Relaxed structures: HfTaNb2N4

In HfTaNb2N4, every Ta atom was replaced by V or W. Each began in the structure of HfTaNb2N4, and the atoms and the lattice relaxed within its symmetry.

HfTaNb2N4 (P2/m), unstable to distortion according to a learned potential, relaxed in LDA (VASP):
{"group": "P2/m", "cell": {"a": 5.375, "b": 3.093, "c": 5.375, "beta": 109.42}, "sites": [["Hf", "1d", 0.5, 0, 0], ["N", "2m", 0.2557, 0, 0.2541], ["N", "2n", 0.2553, 0.5, 0.7497], ["Nb", "1b", 0, 0.5, 0], ["Nb", "1c", 0, 0, 0.5], ["Ta", "1h", 0.5, 0.5, 0.5]]}

HfVNb2N4 (P2/m), unstable to distortion according to a learned potential, relaxed in LDA (VASP):
{"group": "P2/m", "cell": {"a": 5.258, "b": 3.05, "c": 5.334, "beta": 109.45}, "sites": [["Hf", "1c", 0, 0, 0.5], ["N", "2m", 0.2623, 0, 0.2615], ["N", "2n", 0.2554, 0.5, 0.7435], ["Nb", "1b", 0, 0.5, 0], ["Nb", "1d", 0.5, 0, 0], ["V", "1h", 0.5, 0.5, 0.5]]}

HfVNb2N4 (P2/m), held on the lattice of HfTaNb2N4, spin-polarized, relaxed in LDA (VASP):
{"group": "P2/m", "cell": {"a": 5.374, "b": 3.094, "c": 5.376, "beta": 109.43}, "sites": [["Hf", "1c", 0, 0, 0.5], ["N", "2m", 0.261, 0, 0.2603], ["N", "2n", 0.2542, 0.5, 0.7439], ["Nb", "1b", 0, 0.5, 0], ["Nb", "1d", 0.5, 0, 0], ["V", "1h", 0.5, 0.5, 0.5]]}
